Crystal record: Hf3Ti2NbN6 (Amm2)

The starting structure is that of HfN (P6_3/mmc), with 1/6 of the Hf replaced by Nb and 1/3 of the Hf replaced by Ti in one ordered arrangement.

How was it computed?
PBE: plane-wave DFT (VASP), gave the structure
PET-OMat-S: machine-learned potential, relaxed for itself

Computing times, on virtual CPUs of a shared server
Method | k-points | One run
PBE (VASP) | 10×6×10 | 3.6 min on 8 CPUs
PET-OMat-S | n/a | under 1 s on 1 CPU
One run is the wall time to compute the 12-atom cell from scratch, at fixed geometry with those k-points, plus any analysis of its bands, orbitals and charges, which differs between methods.

The density of states is a broadened average over interpolated bands, and can be 20% or more from the value at the Fermi level itself. The k-mesh alone can make changes of about 3% in the density of states, so its trend here is hardly resolved.

Where are the atoms?
The crystal is orthorhombic (Amm2). Its primitive cell in fractional coordinates:
a, b, c = 3.061, 5.375, 8.095 Å; α, β, γ = 90°, 100.9°, 90°
N 0.0004 0.7447 0.0009
N 0.0004 0.2553 0.0009
N 0.6666 0.7495 0.3332
N 0.6666 0.2505 0.3332
N 0.3334 0.7504 0.6667
N 0.3334 0.2496 0.6667
Ti 0.5528 0.5 0.1056
Ti 0.7778 0 0.5556
Nb 0.8913 0.5 0.7825
Hf 0.1129 0 0.2258
Hf 0.2226 0.5 0.4451
Hf 0.4419 0 0.8838

What is known of its stability?
At 0 K, PET-OMat-S finds no imaginary vibration in a supercell of 48 atoms.

What does the calculation predict?
Formation energy (eV/atom): PBE gives −1.576, PET-OMat-S gives −1.613
Volume per atom (Å³): PBE gives 10.90, PET-OMat-S gives 10.94
Bulk modulus (GPa): PET-OMat-S gives 258
Density of states within 0.4 eV of E_F (states/eV per atom): PBE gives 0.35

It has no band gap in PBE, and the states at the Fermi level are mainly Ti d and Hf d.